Sc3RuPt2 (P-3m1)

The starting structure is a calculated one from the Alexandria database (agm005706438).

The geometry is from r2SCAN (our DFT code, 500 eV cutoff) under symmetry constraints. Single-point runs followed with the hybrid HSE06 (our DFT code). Values from PBEsol (our DFT code) and the machine-learned potential PET-OMAD-S follow a separate relaxation.

Computing times, on virtual CPUs of a shared AMD EPYC server
Method | k-points | One run
r2SCAN (our DFT code) | 10×10×7 | 43 s on 1 CPU
r2SCAN (VASP) | 10×10×7 | not given
PBEsol (our DFT code) | 10×10×7 | 29 s on 1 CPU
r2SCAN+SOC (our DFT code) | 10×10×7 | 1.7 min on 1 CPU
HSE06 (our DFT code) | 10×10×7 | 54 s on 8 CPUs
PET-OMAD-S | n/a | under 1 s on 1 CPU
PBEsol+DMFT (w2dynamics) | 8×8×6 | not given
One run is the wall time to compute the 6-atom cell from scratch, at fixed geometry with those k-points, plus any analysis of its bands, orbitals and charges, which differs between methods. DMFT's k-points and times are for primitive cells, which can have fewer atoms, and one run covers its bands and all the iterations of its loop.

HSE06 tends to make a metal's bands too wide and its moments too large, so a GGA is often nearer to measurement. The density of states is a broadened average over interpolated bands, and can be 20% or more from the value at the Fermi level itself.

{"space_group": "P-3m1 (No. 164)", "abc_angstrom": [4.591, 4.591, 5.632], "angles": [90, 90, 120], "sites": [["Sc", "1a", 0, 0, 0], ["Sc", "2d", 0.3333, 0.6667, 0.3374], ["Ru", "1b", 0, 0, 0.5], ["Pt", "2d", 0.6667, 0.3333, 0.1728]]}

At 0 K, PBEsol finds it unstable against strain.

Method | Formation energy (eV/atom) | Volume per atom (Å³) | Density of states at E_F (states/eV per atom) | Highest phonon at Γ (cm⁻¹)
r2SCAN | −1.117 | 17.14 | 0.57 | n/a
HSE06 | n/a | n/a | 0.50 | n/a
PBEsol | −1.011 | 16.75 | 0.61 | 258
PET-OMAD-S | −1.019 | 16.68 | n/a | 258

It has no band gap in r2SCAN. It has none in HSE06 either. Dynamical mean-field theory (PBEsol+DMFT in w2dynamics; U = 4.7 eV and J = 0.62 eV on Ru d) describes the paramagnet at 600 K. Such results depend on U and J. The paramagnet is a Fermi liquid. It has a mass enhancement of 1.0 and no large unscreened d moment.